Crystal record: Ru4Al5Ge (Cmmm)

This crystal was built from Ru2Al3 (I4/mmm) by replacing 16.7% of the Al by Ge in an ordered pattern.

Method
We optimised the atoms and lattice with plane-wave r2SCAN in VASP, keeping the symmetry. We then ran LDA (VASP) on the result. For comparison we relaxed it with PBEsol (GPAW) and the machine-learned potential PET-OMat-S.

Computing times, on virtual CPUs of a shared Intel Xeon server
Method | k-points | One run
r2SCAN (VASP) | 7×7×7 | not given
r2SCAN (GPAW) | 7×7×7 | 3 min on 8 CPUs
PBEsol (GPAW) | 7×7×7 | 2.2 min on 4 CPUs
LDA (VASP) | 7×7×7 | not given
SCAN (VASP) | 7×7×7 | not given
r2SCAN-L (VASP) | 7×7×7 | not given
PET-OMat-S | n/a | under 1 s on 1 CPU
PBEsol+DMFT (w2dynamics) | 8×8×8 | not given
One run is the wall time to compute the 10-atom cell from scratch, at fixed geometry with those k-points, plus any analysis of its bands, orbitals and charges, which differs between methods. DMFT's k-points and times are for primitive cells, which can have fewer atoms, and one run covers its bands and all the iterations of its loop.

The density of states is a broadened average over interpolated bands, and can be 20% or more from the value at the Fermi level itself.

Structure
The crystal is orthorhombic (Cmmm). Its primitive cell in fractional coordinates:
a, b, c = 4.349, 4.341, 7.481 Å; α, β, γ = 106.87°, 90°, 90°
Ge 0 0 0
Al 0.5 0.5 0
Al 0 0.1953 0.3907
Al 0.5 0.6939 0.3878
Al 0.5 0.3061 0.6122
Al 0 0.8047 0.6093
Ru 0 0.3956 0.7913
Ru 0.5 0.8956 0.7912
Ru 0.5 0.1044 0.2088
Ru 0 0.6044 0.2087

Properties
Formation energy (eV/atom): r2SCAN gives −0.669, PBEsol gives −0.587, PET-OMat-S gives −0.606
Volume per atom (Å³): r2SCAN gives 13.52, PBEsol gives 13.51, PET-OMat-S gives 13.86
Bulk modulus (GPa): PET-OMat-S gives 177
Density of states within 0.4 eV of E_F (states/eV per atom): r2SCAN gives 0.19, PBEsol gives 0.23, LDA gives 0.23

It has no band gap in r2SCAN, and the states at the Fermi level are mainly Ru d. Dynamical mean-field theory (PBEsol+DMFT in w2dynamics; U = 4.7 eV and J = 0.62 eV on Ru d) describes the paramagnet at 600 K. Such results depend on U and J. The paramagnet is a Fermi liquid. It has a mass enhancement of 1.1 and no large unscreened d moment.

Stability
At 0 K, PET-OMat-S finds no imaginary vibration in a supercell of 40 atoms. Its r2SCAN energy of mixing from Ru2Al3 and Ru2Ge3 in the I4/mmm structure is −17 meV/atom.